SrYSi (P4/nmm)

This crystal was derived from SrYGa (P4/nmm) by replacing Ga by Si.

How was it computed?
Structure relaxed by PBEsol in our DFT code. Relaxed separately: the machine-learned potential MACE-MPA-0.

Computing times, on virtual CPUs of a shared Intel Xeon server
Method | k-points | One run
PBEsol (our DFT code) | 8×8×6 | 36 s on 1 CPU
r2SCAN (our DFT code) | 8×8×6 | 73 s on 1 CPU
MS-B86bl (VASP) | 8×8×6 | not given
HSE06 (our DFT code) | 7×7×5 | 77 s on 4 CPUs
HISS+SOC (our DFT code) | 7×7×5 | 2.8 min on 12 CPUs
MACE-MPA-0 | n/a | under 1 s on 1 CPU
One run is the wall time to compute the 6-atom cell from scratch, at fixed geometry with those k-points, plus any analysis of its bands, orbitals and charges, which differs between methods.

The plasma energy is the unscreened one, from the bands' slopes on the Fermi surface, which was sampled on a fine grid of its own, and not on the k-mesh. It is not the plasmon's energy, which is shifted by transitions between bands. Among metals that have been measured, Drude fits to optical data mostly come within 10% of such values for simple and noble metals. They are up to about 40% lower for transition metals and their compounds, and lower still for strongly correlated ones. The mean over directions is a root mean square. The resistivity is only the part that phonons cause in a perfect, ordered crystal, by the Boltzmann equation with harmonic phonons and no thermal expansion. In tests, half of 74 compounds measured 1.1 to 2 times r2SCAN's value, or 1.2 to 2.1 times PBEsol's, in part from their defects. A quarter measured more, carbides often several times as much, and a few about a third less than was computed. With a mean free path under about 3 nm a real metal's resistivity begins to saturate. That is left out, and may be why PBEsol puts titanium's and vanadium's about 25% high. The mean over directions is the inverse of the mean conductivity, and is near a polycrystal's value.

Where are the atoms?
The crystal is tetragonal (P4/nmm). Its primitive cell in extended XYZ format, in Å:
6
Lattice="4.7812 0 0 0 4.7812 0 0 0 7.712" pbc="T T T"
Si 2.391 0 6.007
Si 0 2.391 1.705
Sr 2.391 0 2.79
Sr 0 2.391 4.922
Y 0 0 0
Y 2.391 2.391 0

What does the calculation predict?
Property | PBEsol | MACE-MPA-0
Formation energy (eV/atom) | −0.450 | −0.433
Volume per atom (Å³) | 29.38 | 29.77
Resistivity from phonons at 300 K (mean over directions), in μΩ cm | 107 | n/a
Drude plasma energy (mean over directions), in eV | 2.54 | n/a

It has no band gap in PBEsol, and the states at the Fermi level are mainly Y d. It has none in HSE06 or HISS+SOC either.

What is known of its stability?
At 0 K, PBEsol finds no imaginary vibration in a supercell of 48 atoms, though r2SCAN in our DFT code finds an imaginary vibration in a supercell of 108 atoms, which may only come from too few k-points.